Relaxed structures: HfSSe

Shear strain was applied to HfSSe between [0001] and [1-100]. The strain is the decrease of the right angle between them, in hundredths of a radian. Only the atoms relaxed in the strained cells.

HfSSe (P3m1), relaxed in PBE+D3(BJ) (VASP):
{"group": "P3m1", "cell": {"a": 3.656, "c": 5.925}, "sites": [["Hf", "1c", "2/3", "1/3", 0.0129], ["S", "1a", 0, 0, 0.2496], ["Se", "1b", "1/3", "2/3", 0.7374]]}

HfSSe (P3m1), +1.5% shear strain between [0001] and [1-100], relaxed in PBE+D3(BJ) (VASP):
{"group": "Cm", "cell": {"a": 6.332, "b": 3.656, "c": 5.925, "beta": 90.86}, "sites": [["Hf", "2a", 0.1668, 0.5, 0.0129], ["S", "2a", 0.3367, 0, 0.2496], ["Se", "2a", 0.4965, 0.5, 0.7375]]}

HfSSe (P3m1), +1.5% shear strain between [0001] and [1-100], relaxed in rev-vdW-DF2 (CP2K):
{"group": "Cm", "cell": {"a": 6.377, "b": 3.681, "c": 6.013, "beta": 90.86}, "sites": [["Hf", "2a", 0.1668, 0.5, 0.0129], ["S", "2a", 0.3367, 0, 0.2457], ["Se", "2a", 0.4966, 0.5, 0.7414]]}

HfSSe (P3m1), +3% shear strain between [0001] and [1-100], relaxed in PBE+D3(BJ) (VASP):
{"group": "Cm", "cell": {"a": 6.333, "b": 3.656, "c": 5.925, "beta": 91.72}, "sites": [["Hf", "2a", 0.1668, 0.5, 0.0129], ["S", "2a", 0.3401, 0, 0.2496], ["Se", "2a", 0.4931, 0.5, 0.7375]]}

HfSSe (P3m1), +3% shear strain between [0001] and [1-100], relaxed in rev-vdW-DF2 (CP2K):
{"group": "Cm", "cell": {"a": 6.377, "b": 3.681, "c": 6.013, "beta": 91.72}, "sites": [["Hf", "2a", 0.167, 0.5, 0.0129], ["S", "2a", 0.34, 0, 0.2457], ["Se", "2a", 0.4931, 0.5, 0.7414]]}

HfSSe (P3m1), +4.5% shear strain between [0001] and [1-100], relaxed in PBE+D3(BJ) (VASP):
{"group": "Cm", "cell": {"a": 6.334, "b": 3.656, "c": 5.926, "beta": 92.58}, "sites": [["Hf", "2a", 0.1669, 0.5, 0.013], ["S", "2a", 0.3435, 0, 0.2496], ["Se", "2a", 0.4896, 0.5, 0.7375]]}

HfSSe (P3m1), +4.5% shear strain between [0001] and [1-100], relaxed in r2SCAN+rVV10 (VASP):
{"group": "Cm", "cell": {"a": 6.385, "b": 3.686, "c": 6.047, "beta": 92.58}, "sites": [["Hf", "2a", 0.1669, 0.5, 0.0122], ["S", "2a", 0.3433, 0, 0.241], ["Se", "2a", 0.4898, 0.5, 0.7468]]}

HfSSe (P3m1), +4.5% shear strain between [0001] and [1-100], relaxed in rev-vdW-DF2 (CP2K):
{"group": "Cm", "cell": {"a": 6.378, "b": 3.681, "c": 6.014, "beta": 92.58}, "sites": [["Hf", "2a", 0.1668, 0.5, 0.0129], ["S", "2a", 0.3434, 0, 0.2457], ["Se", "2a", 0.4897, 0.5, 0.7414]]}
